Relaxed structures: PbHgSe2

In PbHgSe2, every Hg atom was replaced by Mg, Zn or Cd. Each began in the structure of PbHgSe2, and the atoms and the lattice relaxed within its symmetry.

PbHgSe2 (R3m), relaxed in r2SCAN+rVV10 (our DFT code):
{"group": "R3m", "cell": {"a": 4.324, "c": 23.976}, "sites": [["Hg", "3a", 0, 0, 0.9835], ["Pb", "3a", 0, 0, 0.1125], ["Se", "3a", 0, 0, 0.6258], ["Se", "3a", 0, 0, 0.8359]]}

PbHgSe2 (R3m), relaxed in LDA (VASP):
{"group": "R3m", "cell": {"a": 4.283, "c": 23.137}, "sites": [["Hg", "3a", 0, 0, 0.9844], ["Pb", "3a", 0, 0, 0.1126], ["Se", "3a", 0, 0, 0.6225], ["Se", "3a", 0, 0, 0.8382]]}

PbMgSe2 (R3m), relaxed in r2SCAN+rVV10 (our DFT code):
{"group": "R3m", "cell": {"a": 4.155, "c": 23.039}, "sites": [["Mg", "3a", 0, 0, 0.0476], ["Pb", "3a", 0, 0, 0.8945], ["Se", "3a", 0, 0, 0.1599], ["Se", "3a", 0, 0, 0.3402]]}

PbMgSe2 (R3m), relaxed in rVV10 (our DFT code):
{"group": "R3m", "cell": {"a": 4.217, "c": 23.3}, "sites": [["Mg", "3a", 0, 0, 0.9524], ["Pb", "3a", 0, 0, 0.1053], ["Se", "3a", 0, 0, 0.6596], ["Se", "3a", 0, 0, 0.8404]]}

PbZnSe2 (R3m), relaxed in r2SCAN+rVV10 (our DFT code):
{"group": "R3m", "cell": {"a": 4.04, "c": 22.731}, "sites": [["Pb", "3a", 0, 0, 0.8938], ["Se", "3a", 0, 0, 0.1562], ["Se", "3a", 0, 0, 0.3447], ["Zn", "3a", 0, 0, 0.0475]]}

PbZnSe2 (R3m), relaxed in rVV10 (our DFT code):
{"group": "R3m", "cell": {"a": 4.123, "c": 23.04}, "sites": [["Pb", "3a", 0, 0, 0.1059], ["Se", "3a", 0, 0, 0.656], ["Se", "3a", 0, 0, 0.8433], ["Zn", "3a", 0, 0, 0.9524]]}

PbCdSe2 (R3m), relaxed in LDA (VASP):
{"group": "R3m", "cell": {"a": 4.158, "c": 22.872}, "sites": [["Cd", "3a", 0, 0, 0.9511], ["Pb", "3a", 0, 0, 0.1033], ["Se", "3a", 0, 0, 0.6655], ["Se", "3a", 0, 0, 0.8378]]}

PbCdSe2 (R3m), held on the lattice of PbHgSe2, relaxed in r2SCAN+rVV10 (our DFT code):
{"group": "R3m", "cell": {"a": 4.326, "c": 23.966}, "sites": [["Cd", "3a", 0, 0, 0.0482], ["Pb", "3a", 0, 0, 0.8917], ["Se", "3a", 0, 0, 0.1624], ["Se", "3a", 0, 0, 0.3401]]}

PbCdSe2 (R3m), held on the lattice of PbHgSe2, relaxed in rVV10 (our DFT code):
{"group": "R3m", "cell": {"a": 4.417, "c": 24.037}, "sites": [["Cd", "3a", 0, 0, 0.9519], ["Pb", "3a", 0, 0, 0.1076], ["Se", "3a", 0, 0, 0.6612], ["Se", "3a", 0, 0, 0.837]]}

PbCdSe2 (R3m), held on the lattice of PbHgSe2, relaxed in LDA (CP2K):
{"group": "R3m", "cell": {"a": 4.23, "c": 23.359}, "sites": [["Cd", "3a", 0, 0, 0.0484], ["Pb", "3a", 0, 0, 0.8932], ["Se", "3a", 0, 0, 0.1631], ["Se", "3a", 0, 0, 0.3376]]}
